Relaxed structures: AlAs

In AlAs at 4 GPa, every Al atom was replaced by B, Ga or In. Each began in the structure of AlAs, and the atoms and the lattice relaxed at 4 GPa within its symmetry.

AlAs (F-43m), at 4 GPa, relaxed in PBE (GPAW):
{"group": "F-43m", "cell": {"a": 5.636}, "sites": [["Al", "4a", 0, 0, 0], ["As", "4d", 0.25, 0.25, 0.75]]}

BAs (F-43m), at 4 GPa, relaxed in PBE (GPAW):
{"group": "F-43m", "cell": {"a": 4.77}, "sites": [["As", "4d", 0.25, 0.25, 0.75], ["B", "4a", 0, 0, 0]]}

InAs (F-43m), at 4 GPa, relaxed in PBE (GPAW):
{"group": "F-43m", "cell": {"a": 6.034}, "sites": [["As", "4d", 0.25, 0.25, 0.75], ["In", "4a", 0, 0, 0]]}
